Relaxed structures: LaPdSi

In LaPdSi, one La atom in 8 was replaced by Sr, Y or Ce. All runs used one cell of 24 atoms, in which the atoms and the lattice relaxed.

Sr substituting for La in LaPdSi (P213), 1 in 8, relaxed in r2SCAN:
{"group": "R3", "cell": {"a": 9.164, "c": 22.366}, "sites": [["La", "3a", 0, 0, 0.4459], ["La", "9b", 0.0895, 0.4071, 0.3514], ["La", "9b", 0.0978, 0.4039, 0.8513], ["Pd", "3a", 0, 0, 0.2935], ["Pd", "3a", 0, 0, 0.7911], ["Pd", "9b", 0.049, 0.7753, 0.5688], ["Pd", "9b", 0.0543, 0.7767, 0.0698], ["Si", "3a", 0, 0, 0.0892], ["Si", "3a", 0, 0, 0.5876], ["Si", "9b", 0.1136, 0.7257, 0.972], ["Si", "9b", 0.1194, 0.7365, 0.4704], ["Sr", "3a", 0, 0, 0.9417]]}

Sr substituting for La in LaPdSi (P213), 1 in 8, relaxed in PBEsol:
{"group": "R3", "cell": {"a": 9.077, "c": 22.142}, "sites": [["La", "3a", 0, 0, 0.4456], ["La", "9b", 0.0893, 0.4074, 0.3514], ["La", "9b", 0.0979, 0.4037, 0.8515], ["Pd", "3a", 0, 0, 0.2932], ["Pd", "3a", 0, 0, 0.7904], ["Pd", "9b", 0.0494, 0.7756, 0.5686], ["Pd", "9b", 0.0553, 0.6113, 0.7368], ["Si", "3a", 0, 0, 0.09], ["Si", "3a", 0, 0, 0.588], ["Si", "9b", 0.1136, 0.7263, 0.9719], ["Si", "9b", 0.1204, 0.738, 0.4701], ["Sr", "3a", 0, 0, 0.9418]]}

Sr substituting for La in LaPdSi (P213), 1 in 8, relaxed in HSE06:
{"group": "R3", "cell": {"a": 9.156, "c": 22.318}, "sites": [["La", "3a", 0, 0, 0.4471], ["La", "9b", 0.0906, 0.4054, 0.3512], ["La", "9b", 0.1, 0.4028, 0.8507], ["Pd", "3a", 0, 0, 0.2939], ["Pd", "3a", 0, 0, 0.7915], ["Pd", "9b", 0.0475, 0.7746, 0.5688], ["Pd", "9b", 0.0533, 0.7759, 0.0697], ["Si", "3a", 0, 0, 0.0891], ["Si", "3a", 0, 0, 0.5881], ["Si", "9b", 0.114, 0.7253, 0.972], ["Si", "9b", 0.1201, 0.7377, 0.4703], ["Sr", "3a", 0, 0, 0.9422]]}

Y substituting for La in LaPdSi (P213), 1 in 8, relaxed in r2SCAN:
{"group": "R3", "cell": {"a": 9.067, "c": 22.57}, "sites": [["La", "3a", 0, 0, 0.4475], ["La", "9b", 0.0943, 0.4011, 0.8521], ["La", "9b", 0.0975, 0.4044, 0.3506], ["Pd", "3a", 0, 0, 0.2928], ["Pd", "3a", 0, 0, 0.7942], ["Pd", "9b", 0.0509, 0.6058, 0.2352], ["Pd", "9b", 0.0539, 0.7777, 0.0682], ["Si", "3a", 0, 0, 0.0887], ["Si", "3a", 0, 0, 0.5864], ["Si", "9b", 0.1153, 0.7338, 0.4697], ["Si", "9b", 0.1157, 0.7402, 0.9698], ["Y", "3a", 0, 0, 0.9537]]}

Y substituting for La in LaPdSi (P213), 1 in 8, relaxed in PBEsol:
{"group": "R3", "cell": {"a": 8.975, "c": 22.372}, "sites": [["La", "3a", 0, 0, 0.4473], ["La", "9b", 0.0941, 0.4016, 0.8521], ["La", "9b", 0.0981, 0.4048, 0.3507], ["Pd", "3a", 0, 0, 0.2927], ["Pd", "3a", 0, 0, 0.7946], ["Pd", "9b", 0.0503, 0.6048, 0.2353], ["Pd", "9b", 0.055, 0.7783, 0.0682], ["Si", "3a", 0, 0, 0.0895], ["Si", "3a", 0, 0, 0.5867], ["Si", "9b", 0.1154, 0.7348, 0.4695], ["Si", "9b", 0.1168, 0.7416, 0.9695], ["Y", "3a", 0, 0, 0.9534]]}

Y substituting for La in LaPdSi (P213), 1 in 8, relaxed in HSE06:
{"group": "R3", "cell": {"a": 9.057, "c": 22.515}, "sites": [["La", "3a", 0, 0, 0.4484], ["La", "9b", 0.0959, 0.4002, 0.8517], ["La", "9b", 0.0985, 0.4029, 0.3502], ["Pd", "3a", 0, 0, 0.2933], ["Pd", "3a", 0, 0, 0.7948], ["Pd", "9b", 0.0517, 0.6073, 0.2352], ["Pd", "9b", 0.0526, 0.777, 0.0682], ["Si", "3a", 0, 0, 0.0887], ["Si", "3a", 0, 0, 0.5867], ["Si", "9b", 0.1158, 0.7346, 0.4697], ["Si", "9b", 0.1159, 0.7404, 0.9699], ["Y", "3a", 0, 0, 0.9535]]}
